Tetragonal NdFe4Sn2 from first principles

The starting structure is that of SrCu4Sn2 (I4/mcm), with Sr replaced by Nd, and Cu replaced by Fe.

VASP relaxed the atoms and the lattice in PBE, with PBE PAW potentials (Fe_pv, Sn_d, Nd_3), a 520 eV cutoff, Gaussian smearing of 0.1 eV and 5×5×5 k-points along the computed cell's own vectors. The spins are collinear and spin–orbit coupling is left out, so no moment has an orbital part. An atom's moment is the part within a sphere round it, so the atoms' moments needn't add up to the cell's. In a test, such moments on V to Ni lay typically 0.2 to 0.4 μB from measured ordered moments. In a test, a search of spin orders like the one below ended with antiparallel spins for three in four known antiferromagnets, and with parallel ones for seven in eight ferromagnets.

Computing times, on virtual CPUs of a shared server
Method | k-points | Work | Runs | Total CPU time
PBE (VASP) | 5×5×5 | 1 cell of 14 atoms, relaxed | 6 | 5.3 h
A total includes any relaxation, mostly from another method's geometry, and further runs for band edges, spin states, other properties or references, whose cells and meshes can differ.

The 4f electrons of Nd are frozen in the core, as in Nd³⁺, so no computed moment includes theirs. By Hund's rules the free ion has 3.27 μB, from spin and orbit together, and a crystal's field can lower that. The PBE formation energy is against the pure elements, each relaxed by the same method, and has no fitted corrections. In a test on known compounds, such values lay typically 0.05 eV per atom from measured enthalpies, and over 0.18 in one case of ten. It doesn't show whether the crystal is stable against other compounds.

The crystal is tetragonal (I4/mcm). Its 14-atom cell in POSCAR format:
NdFe4Sn2
1.0
-3.9844 3.9844 3.9253
3.9844 -3.9844 3.9253
3.9844 3.9844 -3.9253
Fe Sn Nd
8 4 2
Direct
0.4605 0.9605 0.7559
0.2046 0.7046 0.2441
0.7046 0.4605 0.5
0.9605 0.2046 0.5
0.5395 0.0395 0.2441
0.7954 0.2954 0.7559
0.2954 0.5395 0.5
0.0395 0.7954 0.5
0.17 0.67 0.84
0.83 0.33 0.16
0.33 0.17 0.5
0.67 0.83 0.5
0.75 0.75 0
0.25 0.25 0

Spin moments in μB, without the 4f electrons of Nd, in the same order of atoms:
PBE: 2.23 2.23 2.23 2.23 2.23 2.23 2.23 2.23 −0.10 −0.10 −0.10 −0.10 −0.01 −0.01

Property | Method and value
Net spin moment of the 14-atom cell, without the 4f electrons of Nd | PBE gives 17.45 μB
Formation energy | PBE gives −0.093 eV/atom
Volume | PBE gives 17.80 Å³ per atom

In PBE the state given has parallel spins, and no gap or one of under 0.1 eV. Its spins started with sizes of 3 μB on Fe. The crystal was first relaxed from a start with parallel spins, and two other patterns of signs were then tried at that geometry. The first state is the one given. The nearest other had antiparallel spins that cancel, and lay 5 meV per atom of Fe above it. So small a difference leaves the true order open. The relaxation kept the symmetry of the atoms and their starting spins. Any distortions of under 0.02 Å were then averaged out.